Relaxed structures from a DFT study of interstitial Co in GeSi (F-43m)

They can include metastable forms and reference structures, such as a clean host or a free molecule. Learned potentials proposed many of the starting structures, and made any amorphous part.

A periodic cell (CoGe27Si27, charge +3, atomic moments summing to 3.1 μB), relaxed in r2SCAN:
55
Lattice="-8.3202 0 8.3202 0 8.3202 8.3202 -8.3202 8.3202 0" pbc="T T T"
Ge -0.043 0.036 0.037
Ge -2.761 2.752 0.042
Ge -5.563 5.545 0.047
Ge -0.049 2.748 2.748
Ge -2.76 0.037 2.75
Ge -5.561 2.767 2.797
Ge -8.328 5.546 2.791
Ge -2.796 5.537 2.798
Ge -5.564 8.3 2.795
Si -4.175 4.142 4.177
Si -6.939 6.911 4.18
Si -9.711 9.694 4.205
Ge -5.56 0.01 5.56
Ge -8.326 2.767 5.563
Ge -2.793 2.768 5.56
Ge -11.073 5.544 5.554
Ge -5.559 5.531 5.561
Ge -0.043 5.544 5.561
Ge -8.327 8.299 5.556
Ge -2.792 8.301 5.568
Ge -5.561 11.033 5.56
Si -6.942 4.143 6.944
Si -4.179 6.913 6.942
Si -9.716 6.934 6.966
Si -12.474 9.688 6.967
Si -6.965 9.681 6.967
Si -9.716 12.449 6.968
Ge -5.559 2.769 8.326
Ge -8.323 5.535 8.325
Ge -2.789 5.548 8.329
Ge -11.096 8.315 8.344
Ge -5.555 8.3 8.329
Ge -8.338 11.074 8.342
Si -9.723 4.177 9.718
Si -12.473 6.937 9.724
Si -6.965 6.936 9.719
Si -15.235 9.694 9.729
Si -9.72 9.697 9.721
Si -4.202 9.699 9.712
Si -12.47 12.45 9.724
Si -6.963 12.449 9.721
Si -9.715 15.226 9.722
Ge -5.556 5.544 11.076
Ge -8.342 8.317 11.098
Ge -11.099 11.074 11.104
Si -9.722 6.938 12.476
Si -12.473 9.681 12.477
Si -6.963 9.689 12.479
Si -15.267 12.433 12.496
Si -9.717 12.449 12.476
Si -12.462 15.258 12.477
Co -13.878 13.867 13.868
Si -9.728 9.698 15.241
Si -12.494 12.446 15.266
Si -15.286 15.255 15.296

A periodic cell (CoGe27Si27, charge +3, atomic moments summing to 1.9 μB), relaxed in r2SCAN:
55
Lattice="-8.3202 0 8.3202 0 8.3202 8.3202 -8.3202 8.3202 0" pbc="T T T"
Ge -0.041 0.05 0.042
Ge -2.777 2.772 0.026
Ge -5.567 5.554 0.036
Ge -2.756 0.044 2.756
Ge -5.56 2.769 2.793
Ge -0.024 2.775 2.778
Ge -8.327 5.544 2.79
Ge -2.794 5.542 2.794
Ge -5.562 8.309 2.794
Si -4.176 4.133 4.177
Si -6.941 6.906 4.179
Si -9.708 9.691 4.192
Ge -5.559 0.006 5.559
Ge -8.328 2.771 5.562
Ge -2.792 2.769 5.56
Ge -11.081 5.548 5.553
Ge -5.559 5.538 5.561
Ge -0.036 5.555 5.57
Ge -8.328 8.307 5.558
Ge -2.792 8.307 5.564
Ge -5.556 11.05 5.561
Si -6.945 4.137 6.946
Si -4.177 6.904 6.944
Si -9.717 6.924 6.962
Si -12.482 9.674 6.962
Si -6.959 9.678 6.96
Si -9.717 12.439 6.96
Ge -5.561 2.772 8.329
Ge -8.328 5.541 8.33
Ge -2.787 5.543 8.33
Ge -11.096 8.318 8.343
Ge -5.557 8.306 8.328
Ge -8.334 11.078 8.338
Si -9.721 4.157 9.722
Si -12.478 6.927 9.724
Si -6.96 6.924 9.719
Si -15.248 9.694 9.734
Si -9.719 9.691 9.721
Si -4.193 9.69 9.709
Si -12.478 12.441 9.723
Si -6.957 12.441 9.719
Si -9.717 15.214 9.719
Ge -5.551 5.55 11.085
Ge -8.342 8.318 11.098
Ge -11.101 11.078 11.105
Si -9.723 6.925 12.479
Si -12.478 9.679 12.481
Si -6.96 9.675 12.483
Si -15.264 12.447 12.499
Si -9.718 12.442 12.48
Si -12.453 15.246 12.459
Co -13.874 13.894 13.867
Si -9.733 9.693 15.249
Si -12.495 12.448 15.264
Si -15.305 15.248 15.306

A periodic cell (CoGe27Si27, charge +1, atomic moments summing to 1.9 μB), relaxed in r2SCAN:
55
Lattice="-8.3202 0 8.3202 0 8.3202 8.3202 -8.3202 8.3202 0" pbc="T T T"
Ge -0.023 0.025 0.024
Ge -2.752 2.747 0.027
Ge -5.553 5.547 0.029
Ge -2.754 0.022 2.754
Ge -0.025 2.746 2.754
Ge -5.546 2.775 2.777
Ge -8.322 5.547 2.776
Ge -2.778 5.54 2.779
Ge -5.552 8.312 2.779
Si -4.163 4.164 4.166
Si -6.934 6.93 4.164
Si -9.709 9.708 4.179
Ge -5.547 0.029 5.548
Ge -2.776 2.776 5.548
Ge -11.076 5.549 5.548
Ge -5.548 5.544 5.548
Ge -8.319 8.312 5.546
Ge -5.548 11.055 5.548
Ge -8.322 2.775 5.55
Ge -0.02 5.547 5.551
Ge -2.777 8.312 5.552
Si -6.931 4.163 6.931
Si -9.704 6.947 6.95
Si -4.162 6.93 6.934
Si -12.467 9.716 6.95
Si -6.948 9.701 6.949
Si -9.706 12.472 6.948
Ge -5.549 2.776 8.32
Ge -8.318 5.539 8.317
Ge -2.775 5.545 8.32
Ge -11.091 8.322 8.326
Ge -5.545 8.311 8.318
Ge -8.326 11.084 8.326
Si -9.707 4.176 9.71
Si -12.467 6.948 9.714
Si -6.95 6.949 9.703
Si -15.238 9.71 9.71
Si -9.709 9.709 9.71
Si -4.178 9.707 9.709
Si -12.47 12.473 9.709
Si -6.949 12.469 9.712
Si -9.709 15.247 9.708
Ge -5.548 5.548 11.074
Ge -8.325 8.323 11.092
Ge -11.091 11.087 11.091
Si -9.711 6.947 12.469
Si -12.467 9.702 12.468
Si -6.949 9.718 12.469
Si -15.273 12.457 12.463
Si -9.709 12.473 12.471
Si -12.462 15.284 12.461
Co -13.866 13.824 13.902
Si -9.709 9.709 15.241
Si -12.462 12.455 15.279
Si -15.276 15.286 15.28

A periodic cell (CoGe27Si27, charge -1), relaxed in r2SCAN:
55
Lattice="-8.3202 0 8.3202 0 8.3202 8.3202 -8.3202 8.3202 0" pbc="T T T"
Ge -5.53 5.529 0.013
Ge -8.306 5.535 2.77
Ge -5.536 8.311 2.774
Ge -8.306 11.078 2.782
Si -4.154 4.159 4.156
Si -6.932 6.939 4.163
Si -9.707 9.691 4.159
Ge -5.539 0.026 5.542
Ge -5.544 5.541 5.547
Ge -0.011 5.531 5.534
Ge -2.771 8.312 5.54
Ge -11.087 11.082 5.544
Ge -5.527 11.056 5.537
Ge -8.317 8.317 5.56
Si -6.937 4.167 6.939
Si -9.725 6.929 6.922
Si -4.162 6.941 6.935
Si -12.481 9.72 6.938
Si -6.932 9.729 6.932
Si -9.706 12.483 6.929
Ge -8.323 5.56 8.325
Ge -11.095 8.318 8.316
Ge -5.559 8.32 8.32
Ge -13.862 11.092 8.324
Ge -8.324 11.094 8.324
Ge -2.775 11.08 8.312
Ge -11.089 13.857 8.309
Si -9.693 4.145 9.7
Si -12.474 6.936 9.708
Si -6.919 6.928 9.727
Si -15.247 9.699 9.703
Si -9.708 9.708 9.712
Si -4.153 9.69 9.71
Si -12.466 12.478 9.692
Si -6.927 12.481 9.706
Si -9.694 15.242 9.697
Ge -11.082 5.536 11.085
Ge -8.314 8.316 11.098
Ge -11.096 11.089 11.097
Ge -5.541 11.081 11.088
Ge -13.845 13.828 11.068
Ge -11.097 16.601 11.1
Si -9.706 6.936 12.478
Si -12.477 9.695 12.48
Si -6.935 9.719 12.483
Si -15.264 12.487 12.481
Si -9.69 12.479 12.467
Si -12.502 15.272 12.502
Co -13.472 13.437 13.485
Ge -11.063 13.83 13.85
Ge -8.321 11.093 13.864
Si -15.219 15.227 15.223
Si -9.699 9.701 15.251
Si -12.474 12.484 15.271
Ge -16.617 16.617 16.62

A periodic cell (CoGe27Si27, charge -3), relaxed in r2SCAN:
55
Lattice="-8.3202 0 8.3202 0 8.3202 8.3202 -8.3202 8.3202 0" pbc="T T T"
Ge -5.552 5.523 0.113
Si -9.719 9.719 4.143
Si -4.174 4.181 4.173
Si -6.951 6.965 4.165
Ge -5.506 0.084 5.516
Ge -5.533 11.05 5.544
Ge -0.098 5.516 5.556
Ge -5.567 5.571 5.567
Ge -8.34 8.345 5.569
Ge -11.097 11.103 5.561
Si -9.743 6.935 6.927
Si -6.943 9.754 6.942
Si -6.951 4.169 6.953
Si -4.165 6.964 6.952
Si -12.504 9.754 6.95
Si -9.764 12.516 6.969
Ge -8.345 5.566 8.343
Ge -11.126 8.326 8.327
Ge -5.57 8.345 8.339
Ge -8.344 11.125 8.344
Ge -13.903 11.077 8.355
Ge -11.102 13.893 8.362
Si -9.713 4.134 9.714
Si -6.926 6.933 9.74
Si -12.511 6.957 9.743
Si -15.346 9.652 9.65
Si -9.724 9.722 9.728
Si -4.14 9.718 9.714
Si -12.492 12.488 9.681
Si -9.653 15.339 9.653
Si -6.967 12.515 9.763
Ge -11.09 5.557 11.095
Ge -8.323 8.323 11.127
Ge -13.89 8.361 11.09
Ge -16.59 11.089 11.109
Ge -11.117 11.112 11.123
Ge -5.559 11.097 11.094
Ge -13.857 13.825 11.054
Ge -8.36 13.892 11.103
Ge -11.085 16.59 11.085
Si -9.733 6.954 12.515
Si -12.497 9.689 12.508
Si -6.942 9.745 12.506
Si -15.286 12.522 12.525
Si -9.673 12.485 12.497
Si -12.505 15.28 12.505
Co -13.371 13.394 13.376
Ge -11.079 8.356 13.898
Ge -8.347 11.07 13.904
Ge -11.051 13.823 13.857
Si -14.666 14.673 14.675
Si -12.525 12.526 15.291
Si -9.639 9.646 15.354
Ge -16.446 16.418 16.462
Ge -11.106 11.093 16.585

A periodic cell (CoGe27Si27, charge -2, atomic moments summing to 0.3 μB), relaxed in r2SCAN:
55
Lattice="-8.3202 0 8.3202 0 8.3202 8.3202 -8.3202 8.3202 0" pbc="T T T"
Ge -5.536 5.518 0.033
Ge -5.537 8.312 2.775
Si -4.155 4.155 4.156
Si -6.932 6.941 4.165
Si -9.701 9.698 4.151
Ge -5.534 0.004 5.535
Ge -5.545 5.532 5.547
Ge -0.028 5.52 5.541
Ge -2.772 8.314 5.541
Ge -11.086 11.072 5.542
Ge -5.525 11.062 5.536
Ge -8.316 8.32 5.56
Si -6.938 4.164 6.94
Si -9.726 6.934 6.916
Si -4.165 6.942 6.935
Si -12.492 9.718 6.928
Si -6.927 9.739 6.929
Si -9.723 12.486 6.935
Ge -8.324 5.564 8.326
Ge -11.1 8.317 8.314
Ge -5.56 8.321 8.32
Ge -13.865 11.082 8.325
Ge -8.329 11.098 8.328
Ge -11.093 13.858 8.32
Si -9.692 4.152 9.699
Si -12.481 6.94 9.712
Si -6.913 6.931 9.729
Si -15.253 9.696 9.698
Si -9.71 9.711 9.714
Si -4.148 9.697 9.704
Si -12.474 12.48 9.692
Si -6.934 12.484 9.723
Si -9.687 15.26 9.691
Ge -11.08 5.537 11.084
Ge -8.312 8.315 11.102
Ge -16.616 11.084 11.102
Ge -11.097 11.092 11.1
Ge -5.54 11.07 11.087
Ge -13.843 13.826 11.069
Ge -8.317 13.857 11.095
Ge -11.083 16.601 11.087
Si -9.709 6.942 12.485
Si -12.484 9.699 12.487
Si -6.925 9.717 12.492
Si -15.267 12.503 12.495
Si -9.689 12.482 12.476
Si -12.496 15.277 12.493
Co -13.458 13.45 13.471
Ge -11.064 13.83 13.848
Ge -8.322 11.082 13.866
Si -15.191 15.194 15.196
Si -9.693 9.698 15.258
Si -12.487 12.5 15.273
Ge -11.096 11.086 16.621
Ge -16.601 16.59 16.604

A periodic cell (CoGe27Si27, atomic moments summing to 1.1 μB), relaxed in r2SCAN:
55
Lattice="-8.3202 0 8.3202 0 8.3202 8.3202 -8.3202 8.3202 0" pbc="T T T"
Ge -0.005 0.004 0.007
Ge -2.776 0.004 2.774
Ge -5.548 2.784 2.767
Ge -5.55 8.304 2.77
Ge -8.317 11.09 2.778
Si -4.156 4.168 4.159
Si -6.938 6.929 4.161
Si -9.707 9.709 4.168
Ge -5.548 5.542 5.548
Ge -8.33 8.305 5.548
Ge -2.765 8.304 5.549
Ge -11.082 11.104 5.548
Ge -5.547 0.044 5.551
Ge -8.334 2.784 5.55
Ge -5.544 11.044 5.55
Ge -8.305 13.867 5.561
Si -6.94 4.17 6.938
Si -9.727 6.937 6.94
Si -4.158 6.93 6.936
Si -12.472 9.734 6.942
Si -6.943 9.686 6.942
Si -9.69 12.479 6.944
Ge -5.551 2.782 8.328
Ge -8.33 5.549 8.325
Ge -11.099 8.33 8.32
Ge -5.547 8.306 8.325
Ge -8.319 11.075 8.323
Ge -2.778 11.088 8.322
Ge -11.092 13.86 8.324
Ge -5.555 13.866 8.317
Si -9.708 4.157 9.71
Si -12.476 6.936 9.697
Si -6.941 6.936 9.719
Si -15.246 9.709 9.71
Si -9.708 9.706 9.71
Si -4.171 9.708 9.709
Si -12.475 12.476 9.72
Si -6.944 12.479 9.697
Si -9.711 15.252 9.71
Ge -11.088 5.549 11.093
Ge -8.315 8.329 11.098
Ge -11.098 11.074 11.095
Ge -13.861 13.866 11.101
Ge -8.328 13.861 11.095
Si -9.687 6.935 12.478
Si -12.473 9.683 12.474
Si -6.942 9.735 12.477
Si -15.234 12.463 12.497
Si -9.729 12.478 12.476
Si -12.498 15.293 12.492
Co -13.867 13.816 13.9
Ge -11.111 13.868 13.863
Si -12.499 12.459 15.245
Si -15.24 15.3 15.25
Si -9.709 9.708 15.25

A periodic cell (CoGe27Si27, atomic moments summing to 2.3 μB), relaxed in r2SCAN:
55
Lattice="-8.3202 0 8.3202 0 8.3202 8.3202 -8.3202 8.3202 0" pbc="T T T"
Ge -0.026 0.012 0.026
Ge -2.765 2.756 0.013
Ge -5.561 5.544 0.027
Ge -2.749 0.01 2.757
Ge -5.543 2.769 2.774
Ge -0.012 2.755 2.767
Ge -2.774 5.542 2.776
Ge -5.551 8.318 2.775
Si -4.163 4.162 4.165
Si -6.935 6.935 4.162
Si -9.707 9.709 4.165
Ge -5.548 0.013 5.549
Ge -11.074 5.546 5.537
Ge -5.548 5.545 5.549
Ge -8.321 8.318 5.546
Ge -11.092 11.09 5.546
Ge -5.55 11.055 5.549
Ge -0.022 5.543 5.562
Ge -2.774 8.318 5.552
Si -6.933 4.16 6.933
Si -9.703 6.943 6.938
Si -4.16 6.934 6.937
Si -12.478 9.719 6.94
Si -6.944 9.702 6.946
Si -9.716 12.476 6.949
Ge -8.32 5.542 8.321
Ge -11.097 8.319 8.319
Ge -5.544 8.317 8.323
Ge -13.872 11.089 8.324
Ge -8.328 11.086 8.329
Ge -11.09 13.869 8.326
Si -9.707 4.171 9.709
Si -12.478 6.942 9.713
Si -6.938 6.943 9.705
Si -15.253 9.708 9.709
Si -9.711 9.705 9.711
Si -4.164 9.707 9.712
Si -12.472 12.477 9.702
Si -6.947 12.475 9.717
Si -9.708 15.268 9.711
Ge -5.54 5.544 11.076
Ge -8.32 8.318 11.098
Ge -11.092 11.091 11.092
Ge -8.325 13.869 11.093
Si -9.712 6.942 12.48
Si -12.473 9.703 12.474
Si -6.939 9.718 12.477
Si -15.267 12.475 12.471
Si -9.701 12.478 12.472
Si -12.477 15.277 12.473
Ge -8.324 11.089 13.871
Co -13.866 13.819 13.889
Si -9.708 9.709 15.252
Si -12.469 12.47 15.271
Si -15.264 15.279 15.267

A periodic cell (CoGe27Si27, charge +2, atomic moments summing to 2.5 μB), relaxed in r2SCAN:
55
Lattice="-8.3202 0 8.3202 0 8.3202 8.3202 -8.3202 8.3202 0" pbc="T T T"
Ge -0.038 0.03 0.037
Ge -2.772 2.758 0.028
Ge -5.565 5.545 0.036
Ge -2.762 0.03 2.761
Ge -0.027 2.758 2.772
Ge -8.331 5.539 2.791
Ge -2.791 5.536 2.793
Ge -5.563 8.305 2.793
Si -4.174 4.142 4.177
Si -6.943 6.913 4.179
Si -9.712 9.697 4.19
Ge -5.56 0.001 5.56
Ge -11.086 5.543 5.556
Ge -5.559 5.534 5.561
Ge -0.03 5.544 5.564
Ge -8.329 8.305 5.558
Ge -2.791 8.304 5.564
Ge -11.11 11.085 5.56
Ge -5.559 11.054 5.56
Si -6.943 4.143 6.945
Si -4.176 6.913 6.944
Si -9.716 6.932 6.961
Si -12.479 9.684 6.96
Si -6.958 9.689 6.959
Si -9.716 12.45 6.96
Ge -8.328 5.535 8.329
Ge -11.097 8.313 8.343
Ge -5.557 8.305 8.329
Ge -13.879 11.085 8.329
Ge -8.335 11.076 8.338
Ge -11.107 13.858 8.331
Si -9.719 4.163 9.721
Si -12.479 6.934 9.725
Si -6.959 6.932 9.717
Si -15.25 9.697 9.728
Si -9.719 9.697 9.721
Si -4.19 9.698 9.713
Si -12.478 12.449 9.723
Si -6.958 12.451 9.721
Si -9.719 15.223 9.721
Ge -5.554 5.543 11.087
Ge -8.341 8.313 11.098
Ge -11.103 11.074 11.106
Ge -5.559 11.085 11.113
Si -9.722 6.933 12.481
Si -12.481 9.687 12.483
Si -6.959 9.685 12.481
Si -9.721 12.45 12.482
Si -15.271 12.451 12.488
Si -12.461 15.254 12.464
Ge -8.328 11.085 13.882
Co -13.876 13.864 13.878
Si -9.727 9.697 15.251
Si -12.49 12.454 15.273
Si -15.296 15.255 15.299

A periodic cell (CoGe27Si27, charge +2, atomic moments summing to 1.3 μB), relaxed in r2SCAN:
55
Lattice="-8.3202 0 8.3202 0 8.3202 8.3202 -8.3202 8.3202 0" pbc="T T T"
Ge -0.038 0.028 0.038
Ge -2.77 2.752 0.032
Ge -5.566 5.544 0.038
Ge -2.759 0.032 2.76
Ge -5.559 2.771 2.791
Ge -0.031 2.753 2.767
Ge -2.79 5.534 2.792
Ge -5.564 8.303 2.791
Si -4.175 4.144 4.178
Si -6.945 6.91 4.176
Si -9.713 9.695 4.192
Ge -5.558 0.023 5.56
Ge -8.332 2.769 5.563
Ge -11.081 5.545 5.552
Ge -5.56 5.535 5.562
Ge -0.034 5.545 5.568
Ge -8.33 8.303 5.558
Ge -2.79 8.302 5.565
Ge -5.56 11.046 5.56
Ge -11.107 11.09 5.561
Si -6.943 4.143 6.945
Si -4.174 6.909 6.947
Si -9.716 6.928 6.963
Si -12.478 9.695 6.962
Si -6.959 9.681 6.961
Si -9.718 12.452 6.961
Ge -8.329 5.533 8.331
Ge -11.101 8.315 8.341
Ge -5.557 8.303 8.331
Ge -13.881 11.089 8.333
Ge -8.335 11.076 8.338
Ge -11.106 13.859 8.334
Si -9.721 4.159 9.72
Si -12.479 6.928 9.725
Si -6.961 6.929 9.718
Si -15.25 9.692 9.725
Si -9.719 9.693 9.721
Si -4.192 9.694 9.716
Si -12.477 12.449 9.72
Si -6.959 12.452 9.722
Si -9.719 15.229 9.721
Ge -5.549 5.545 11.082
Ge -8.339 8.316 11.104
Ge -11.103 11.074 11.105
Ge -8.333 13.86 11.109
Si -9.722 6.928 12.481
Si -12.479 9.68 12.482
Si -6.96 9.696 12.481
Si -15.277 12.443 12.48
Si -9.718 12.45 12.48
Si -12.462 15.268 12.464
Co -13.876 13.86 13.873
Si -9.725 9.693 15.251
Si -12.481 12.446 15.276
Si -15.292 15.267 15.295

A periodic cell (CoGe27Si27, atomic moments summing to 1.1 μB), relaxed in r2SCAN:
55
Lattice="-8.3202 0 8.3202 0 8.3202 8.3202 -8.3202 8.3202 0" pbc="T T T"
Ge -2.776 5.498 2.752
Ge -5.545 8.265 2.786
Ge -8.332 11.068 2.763
Si -9.735 9.702 4.138
Si -4.181 4.147 4.157
Si -6.959 6.908 4.166
Ge -2.804 2.75 5.541
Ge -8.335 8.331 5.522
Ge -2.813 8.259 5.518
Ge -5.555 11.085 5.533
Ge -8.337 13.833 5.533
Ge -5.582 5.509 5.557
Si -4.189 6.906 6.937
Si -9.739 6.982 6.91
Si -12.527 9.703 6.933
Si -6.944 9.707 6.921
Si -9.728 12.458 6.922
Si -7.006 4.18 6.979
Ge -5.59 2.758 8.333
Ge -8.335 5.651 8.319
Ge -11.13 8.326 8.321
Ge -5.54 8.334 8.311
Ge -8.336 11.078 8.313
Ge -2.764 11.067 8.31
Ge -11.116 13.834 8.313
Ge -5.548 13.828 8.314
Ge -8.331 16.553 8.313
Co -8.419 2.515 8.373
Si -9.663 4.189 9.65
Si -12.485 6.903 9.697
Si -6.931 6.991 9.716
Si -15.265 9.635 9.716
Si -9.728 9.707 9.705
Si -4.149 9.703 9.706
Si -12.513 12.477 9.71
Si -6.943 12.458 9.704
Si -9.731 15.214 9.709
Ge -5.572 5.555 11.079
Ge -8.342 8.329 11.109
Ge -11.12 11.082 11.093
Ge -5.557 11.07 11.094
Ge -8.334 13.834 11.093
Ge -11.107 16.612 11.085
Si -9.718 6.901 12.46
Si -12.498 9.689 12.474
Si -6.947 9.704 12.499
Si -15.261 12.473 12.456
Si -9.734 12.475 12.487
Si -12.499 15.248 12.474
Ge -8.356 11.072 13.879
Ge -11.104 13.872 13.866
Ge -13.887 16.616 13.865
Si -9.736 9.621 15.23
Si -12.469 12.465 15.241
Si -15.254 15.208 15.238

A periodic cell (CoGe27Si27, atomic moments summing to 1.1 μB), relaxed in r2SCAN:
55
Lattice="-8.3202 0 8.3202 0 8.3202 8.3202 -8.3202 8.3202 0" pbc="T T T"
Ge -2.766 0.02 2.775
Ge -5.552 2.794 2.77
Si -4.184 4.214 4.139
Si -6.975 6.955 4.136
Si -9.716 9.802 4.139
Ge -2.79 2.855 5.534
Ge -5.574 5.586 5.528
Ge -8.337 8.349 5.53
Ge -5.578 11.089 5.529
Ge -5.54 0.023 5.557
Co -11.038 8.513 5.606
Si -6.959 4.204 6.91
Si -9.774 6.954 6.873
Si -4.178 6.963 6.924
Si -6.965 9.727 6.928
Si -12.503 9.808 6.934
Si -9.712 12.524 6.928
Ge -5.585 2.825 8.319
Ge -8.361 5.586 8.284
Ge -2.791 5.573 8.313
Ge -11.113 8.346 8.309
Ge -5.564 8.345 8.315
Ge -8.34 11.12 8.305
Ge -2.778 11.094 8.319
Ge -5.561 13.864 8.303
Si -9.733 4.204 9.686
Si -12.508 6.956 9.673
Si -6.952 6.95 9.689
Si -15.275 9.729 9.692
Si -9.714 9.725 9.68
Si -4.171 9.726 9.711
Si -12.492 12.513 9.703
Si -6.944 12.494 9.699
Si -9.716 15.266 9.704
Ge -8.327 2.824 11.063
Ge -11.115 5.586 11.071
Ge -5.547 5.587 11.094
Ge -13.898 8.331 11.069
Ge -8.326 8.343 11.079
Ge -11.113 11.09 11.066
Ge -8.344 13.862 11.081
Si -9.718 6.964 12.464
Si -12.506 9.717 12.456
Si -6.929 9.724 12.472
Si -15.258 12.514 12.47
Si -9.711 12.451 12.456
Si -12.446 15.275 12.514
Ge -11.114 8.338 13.849
Ge -8.326 5.575 13.851
Ge -8.321 11.09 13.866
Ge -11.107 13.799 13.857
Si -9.719 9.711 15.244
Si -15.254 15.269 15.247
Si -12.51 12.453 15.251
Ge -8.329 8.328 16.633

A periodic cell (CoGe27Si27, charge -1), relaxed in r2SCAN:
55
Lattice="-8.3202 0 8.3202 0 8.3202 8.3202 -8.3202 8.3202 0" pbc="T T T"
Ge -5.547 5.521 0.025
Ge -8.216 5.522 2.842
Ge -2.782 5.521 2.8
Ge -5.561 8.319 2.8
Ge -8.328 11.056 2.793
Si -4.177 4.149 4.193
Si -6.937 6.958 4.215
Si -9.733 9.684 4.17
Ge -5.573 5.527 5.584
Ge -13.87 8.297 5.577
Ge -8.355 8.312 5.59
Ge -2.787 8.323 5.573
Ge -11.109 11.058 5.566
Ge -5.591 11.1 5.605
Ge -8.33 13.847 5.57
Si -4.203 6.958 6.947
Si -9.729 12.466 6.931
Si -6.936 4.105 6.958
Si -9.724 6.89 6.956
Si -12.491 9.694 6.974
Si -6.979 9.706 6.995
Ge -2.823 5.541 8.238
Ge -8.315 5.51 8.339
Ge -11.102 8.276 8.336
Ge -2.774 11.051 8.344
Ge -5.574 8.313 8.368
Ge -13.829 11.099 8.388
Ge -8.373 11.103 8.39
Ge -8.348 16.565 8.37
Si -9.713 4.137 9.729
Si -12.494 6.921 9.742
Si -6.933 6.893 9.745
Si -9.716 9.635 9.742
Si -15.265 9.685 9.708
Si -4.148 9.677 9.75
Si -6.906 12.456 9.744
Si -12.426 12.5 9.768
Si -9.734 15.171 9.752
Co -10.165 12.936 10.178
Ge -8.311 8.277 11.126
Ge -11.107 10.952 11.133
Ge -5.543 11.05 11.127
Ge -13.866 13.824 11.127
Ge -11.087 16.586 11.109
Si -9.747 12.492 12.449
Si -9.725 6.924 12.511
Si -12.53 9.71 12.54
Si -6.947 9.692 12.517
Si -15.279 12.471 12.497
Si -12.487 15.228 12.511
Ge -8.364 11.097 13.855
Ge -11.102 13.823 13.885
Si -9.689 9.679 15.283
Si -12.477 12.465 15.292
Si -15.261 15.233 15.284

A periodic cell (CoGe27Si27, charge -1), relaxed in r2SCAN:
55
Lattice="-8.3202 0 8.3202 0 8.3202 8.3202 -8.3202 8.3202 0" pbc="T T T"
Ge -2.778 0.078 2.699
Ge -5.579 2.74 2.844
Ge -2.788 5.538 2.764
Si -6.921 6.967 4.134
Si -9.688 9.728 4.144
Si -4.18 4.174 4.162
Ge -10.941 5.659 5.406
Ge -8.332 2.783 5.548
Ge -2.779 2.78 5.527
Ge -5.546 5.58 5.545
Ge -8.23 8.419 5.563
Ge -8.328 13.861 5.553
Si -6.936 4.186 6.924
Si -9.641 7.01 6.912
Si -4.181 6.98 6.943
Si -12.485 9.716 6.921
Si -9.748 12.504 6.931
Si -6.9 9.851 7.045
Co -5.25 11.298 8.057
Ge -5.546 2.789 8.308
Ge -8.323 5.567 8.316
Ge -2.791 5.584 8.316
Ge -11.121 8.295 8.304
Ge -5.57 8.34 8.344
Ge -8.462 11.068 8.348
Si -6.866 12.339 9.593
Si -9.713 4.173 9.689
Si -12.499 6.902 9.679
Si -6.956 6.953 9.727
Si -15.247 9.722 9.699
Si -9.793 9.682 9.736
Si -4.23 9.814 9.664
Si -12.49 12.507 9.705
Si -9.684 15.281 9.688
Ge -8.202 13.856 10.97
Ge -8.305 2.804 11.083
Ge -5.553 5.566 11.101
Ge -13.838 8.332 11.08
Ge -8.358 8.32 11.11
Ge -11.119 11.111 11.109
Si -9.612 12.499 12.379
Si -12.458 15.316 12.425
Si -9.734 6.926 12.493
Si -12.494 9.74 12.498
Si -6.963 9.681 12.524
Si -15.238 12.489 12.501
Ge -11.103 8.339 13.871
Ge -13.799 11.163 13.896
Ge -13.866 16.616 13.876
Si -12.304 12.624 15.093
Si -9.716 9.733 15.255
Si -15.238 15.222 15.264
Ge -13.768 13.813 16.533
Ge -8.306 8.331 16.61
Ge -11.097 11.148 16.585
